Relaxed structures: TaWMo3N5

In TaWMo3N5, one W atom in 4 was replaced by Cr or Hf. All runs used one cell of 40 atoms, in which the atoms and the lattice relaxed.

TaWMo3N5 (P3m1), relaxed in HSE06:
{"group": "P3m1", "cell": {"a": 2.865, "c": 14.172}, "sites": [["Mo", "1a", 0, 0, 0.1991], ["Mo", "1a", 0, 0, 0.602], ["Mo", "1a", 0, 0, 0.7991], ["N", "1b", "1/3", "2/3", 0.0969], ["N", "1b", "1/3", "2/3", 0.2994], ["N", "1b", "1/3", "2/3", 0.5011], ["N", "1b", "1/3", "2/3", 0.6987], ["N", "1b", "1/3", "2/3", 0.9038], ["Ta", "1a", 0, 0, 0.4005], ["W", "1a", 0, 0, 0.9996]]}

Cr substituting for W in TaWMo3N5 (P3m1), 1 in 4, spin-polarized, relaxed in r2SCAN:
{"group": "P3m1", "cell": {"a": 5.758, "c": 14.217}, "sites": [["Cr", "1c", "2/3", "1/3", 0.0116], ["Mo", "1c", "2/3", "1/3", 0.1983], ["Mo", "1c", "2/3", "1/3", 0.3984], ["Mo", "1c", "2/3", "1/3", 0.8054], ["Mo", "3d", 0.1678, 0.3356, 0.3979], ["Mo", "3d", 0.1681, 0.3363, 0.801], ["Mo", "3d", 0.1688, 0.3377, 0.2], ["N", "1a", 0, 0, 0.0934], ["N", "1a", 0, 0, 0.2988], ["N", "1a", 0, 0, 0.4991], ["N", "1a", 0, 0, 0.7019], ["N", "1a", 0, 0, 0.9049], ["N", "3d", 0.0002, 0.5001, 0.7004], ["N", "3d", 0.0031, 0.5016, 0.098], ["N", "3d", 0.0035, 0.5018, 0.8985], ["N", "3d", 0.5, 0, 0.5002], ["N", "3d", 0.501, 0.002, 0.3003], ["Ta", "1c", "2/3", "1/3", 0.601], ["Ta", "3d", 0.167, 0.3339, 0.5998], ["W", "3d", 0.1666, 0.3333, 0.9996]]}

Cr substituting for W in TaWMo3N5 (P3m1), 1 in 4, spin-polarized, relaxed in PBEsol:
{"group": "P3m1", "cell": {"a": 5.72, "c": 14.12}, "sites": [["Cr", "1c", "2/3", "1/3", 0.0028], ["Mo", "1c", "2/3", "1/3", 0.1962], ["Mo", "1c", "2/3", "1/3", 0.3975], ["Mo", "1c", "2/3", "1/3", 0.8053], ["Mo", "3d", 0.1674, 0.3348, 0.3978], ["Mo", "3d", 0.169, 0.338, 0.8018], ["Mo", "3d", 0.1694, 0.3389, 0.1996], ["N", "1a", 0, 0, 0.0957], ["N", "1a", 0, 0, 0.3003], ["N", "1a", 0, 0, 0.499], ["N", "1a", 0, 0, 0.7022], ["N", "1a", 0, 0, 0.9043], ["N", "3d", 0.0006, 0.5003, 0.4994], ["N", "3d", 0.5001, 0.0003, 0.9015], ["N", "3d", 0.5003, 0.0005, 0.7015], ["N", "3d", 0.5009, 0.0018, 0.2997], ["N", "3d", 0.5009, 0.0019, 0.0968], ["Ta", "1c", "2/3", "1/3", 0.6004], ["Ta", "3d", 0.1668, 0.3337, 0.6002], ["W", "3d", 0.167, 0.334, 0.0004]]}

Cr substituting for W in TaWMo3N5 (P3m1), 1 in 4, spin-polarized, relaxed in HSE06:
{"group": "P3m1", "cell": {"a": 5.728, "c": 14.135}, "sites": [["Cr", "1c", "2/3", "1/3", 0.0164], ["Mo", "1c", "2/3", "1/3", 0.2004], ["Mo", "1c", "2/3", "1/3", 0.3987], ["Mo", "1c", "2/3", "1/3", 0.8049], ["Mo", "3d", 0.1682, 0.3364, 0.8007], ["Mo", "3d", 0.1692, 0.3384, 0.3975], ["Mo", "3d", 0.1698, 0.3396, 0.2004], ["N", "1a", 0, 0, 0.0918], ["N", "1a", 0, 0, 0.2956], ["N", "1a", 0, 0, 0.497], ["N", "1a", 0, 0, 0.7028], ["N", "1a", 0, 0, 0.9051], ["N", "3d", 0.0009, 0.5004, 0.7009], ["N", "3d", 0.0032, 0.5016, 0.8973], ["N", "3d", 0.0033, 0.5017, 0.0989], ["N", "3d", 0.5002, 0.0003, 0.5], ["N", "3d", 0.5016, 0.0031, 0.3011], ["Ta", "1c", "2/3", "1/3", 0.6013], ["Ta", "3d", 0.167, 0.3341, 0.5994], ["W", "3d", 0.1665, 0.333, 0.9991]]}

Hf substituting for W in TaWMo3N5 (P3m1), 1 in 4, relaxed in r2SCAN:
{"group": "P3m1", "cell": {"a": 5.782, "c": 14.261}, "sites": [["Hf", "1c", "2/3", "1/3", 0.0005], ["Mo", "1c", "2/3", "1/3", 0.2017], ["Mo", "1c", "2/3", "1/3", 0.3979], ["Mo", "1c", "2/3", "1/3", 0.8003], ["Mo", "3d", 0.162, 0.3241, 0.8003], ["Mo", "3d", 0.1627, 0.3253, 0.2012], ["Mo", "3d", 0.1642, 0.3284, 0.3985], ["N", "1a", 0, 0, 0.0946], ["N", "1a", 0, 0, 0.3], ["N", "1a", 0, 0, 0.4999], ["N", "1a", 0, 0, 0.6992], ["N", "1a", 0, 0, 0.9055], ["N", "3d", 0.001, 0.5005, 0.6999], ["N", "3d", 0.0021, 0.501, 0.3013], ["N", "3d", 0.0057, 0.5029, 0.8995], ["N", "3d", 0.0061, 0.5031, 0.1], ["N", "3d", 0.5, 0.0001, 0.4997], ["Ta", "1c", "2/3", "1/3", 0.5998], ["Ta", "3d", 0.1669, 0.3338, 0.5993], ["W", "3d", 0.1658, 0.3317, 0.0005]]}

Hf substituting for W in TaWMo3N5 (P3m1), 1 in 4, relaxed in PBEsol:
{"group": "P3m1", "cell": {"a": 5.753, "c": 14.173}, "sites": [["Hf", "1c", "2/3", "1/3", 0.0007], ["Mo", "1c", "2/3", "1/3", 0.2018], ["Mo", "1c", "2/3", "1/3", 0.3979], ["Mo", "1c", "2/3", "1/3", 0.8004], ["Mo", "3d", 0.1646, 0.3291, 0.8005], ["Mo", "3d", 0.1647, 0.3294, 0.2012], ["Mo", "3d", 0.1654, 0.3309, 0.3982], ["N", "1a", 0, 0, 0.0957], ["N", "1a", 0, 0, 0.2995], ["N", "1a", 0, 0, 0.4994], ["N", "1a", 0, 0, 0.7006], ["N", "1a", 0, 0, 0.9032], ["N", "3d", 0.0005, 0.5002, 0.7003], ["N", "3d", 0.0012, 0.5006, 0.3011], ["N", "3d", 0.0051, 0.5026, 0.8992], ["N", "3d", 0.0059, 0.503, 0.1006], ["N", "3d", 0.5001, 0.0001, 0.4992], ["Ta", "1c", "2/3", "1/3", 0.5997], ["Ta", "3d", 0.1668, 0.3337, 0.5994], ["W", "3d", 0.1663, 0.3327, 0.0005]]}
